Ca2P2O7 (C2/m)

Ca2P2O7 was modelled from Sr2P2O7 (C2/m) by replacing Sr by Ca.

How was it computed?
r2SCAN: meta-GGA DFT (our DFT code), gave the structure
HSE06: hybrid DFT (VASP), at the r2SCAN geometry
PBEsol: plane-wave DFT (our DFT code), relaxed for itself

Computing times, on virtual CPUs of a shared AMD EPYC server
Method | k-points | One run
r2SCAN (our DFT code) | 4×4×5 | 34 s on 1 CPU
PBEsol (our DFT code) | 4×4×5 | 17 s on 1 CPU
r2SCAN+D3(BJ) (our DFT code) | 4×4×5 | 43 s on 1 CPU
DD-RSH-CAM (our DFT code) | 3×3×3 | 53 s on 1 CPU
HSE06 (VASP) | 3×3×4 | not given
HSE06+BSE (VASP) | 4×4×4 | not given
One run is the wall time to compute the 11-atom cell from scratch, at fixed geometry with those k-points, plus any analysis of its bands, orbitals and charges, which differs between methods. One run of DD-RSH-CAM (our DFT code) leaves out the run for its permittivity. Semilocal runs correct the energies, forces and stresses of HSE06 (VASP) for a coarse k-mesh, and a single run's time leaves them out. The time of a method with +BSE in its name includes its semilocal bands and screening, but not the run whose gap it borrows.

The formation energy's elemental references include orthorhombic P. The HSE06 k-mesh is coarse, which can put its gap about 0.05 eV off.

Where are the atoms?
data_Ca2P2O7
_symmetry_space_group_name_H-M 'C2/m'
_symmetry_Int_Tables_number 12
_cell_length_a 6.875
_cell_length_b 9.127
_cell_length_c 4.659
_cell_angle_alpha 90
_cell_angle_beta 100.85
_cell_angle_gamma 90
loop_
_atom_site_label
_atom_site_fract_x
_atom_site_fract_y
_atom_site_fract_z
O1 0 0 0.5
O2 0.6401 0 0.2988
O3 0.2263 0.1388 0.2355
P1 0.214 0 0.413
Ca1 0 0.3083 0

Ca has 6 O at 2.32 to 2.40 Å; P has 4 O at 1.52 to 1.60 Å.

What is known of its stability?
At 0 K, r2SCAN finds no imaginary vibration at the zone centre.

What does the calculation predict?
Property | Method and value
Band gap (eV) | r2SCAN gives 5.99, HSE06 gives 7.19, PBEsol gives 5.33
Formation energy (eV/atom) | r2SCAN gives −2.983, PBEsol gives −2.833
Volume per atom (Å³) | r2SCAN gives 13.05, PBEsol gives 12.98
Mean static permittivity | r2SCAN gives 7.2, PBEsol gives 7.8
Bulk modulus (GPa) | PBEsol gives 96
Harmonic-mean electron mass (m_e) | r2SCAN gives 0.531, HSE06 gives 0.513, PBEsol gives 0.512

In r2SCAN the gap is indirect; the valence edge is mainly O p; the conduction edge is mainly Ca s and O s. The hybrid DD-RSH-CAM in our DFT code disagrees on the band gap, giving 9.85 eV. Excitons were added by the Bethe-Salpeter equation (HSE06+BSE, in VASP), on PBEsol bands moved rigidly to the gap of HSE06. The equation's k-mesh and limited bands can put its refractive index 5% off, or 10% near the absorption edge. HSE06's gap is often 1 to 3 eV too narrow in a wide-gap crystal, and about 1 eV in a thin film, which puts the excitons too low by as much, and an index up to 15% too high. In HSE06+BSE, the mean refractive index at 589 nm is 1.73.